Relaxed structures: Ag8SbP2

In Ag8SbP2, a fraction x of the P atoms was replaced by As. Every composition used one cell of 11 atoms with 2 of these sites, and the atoms and the lattice relaxed.

Ag8SbAsP (C2), relaxed in PBEsol:
{"group": "C2", "cell": {"a": 8.013, "b": 11.149, "c": 4.574, "beta": 97.42}, "sites": [["Ag", "2a", 0, 0.2497, 0], ["Ag", "2a", 0, 0.7384, 0], ["Ag", "4c", 0.1548, 0.5057, 0.8917], ["Ag", "4c", 0.1775, 0.8674, 0.5674], ["Ag", "4c", 0.1842, 0.1311, 0.5623], ["As", "2b", 0, 0.3494, 0.5], ["P", "2b", 0, 0.6574, 0.5], ["Sb", "2a", 0, 0.9966, 0]]}

Ag8SbAs2 (C2/m), unstable to distortion according to a learned potential, relaxed in PBEsol:
{"group": "C2/m", "cell": {"a": 8.121, "b": 11.193, "c": 4.574, "beta": 96.26}, "sites": [["Ag", "4g", 0, 0.2518, 0], ["Ag", "4i", 0.1597, 0.5, 0.9182], ["Ag", "8j", 0.1762, 0.1323, 0.5501], ["As", "4h", 0, 0.3539, 0.5], ["Sb", "2a", 0, 0, 0]]}
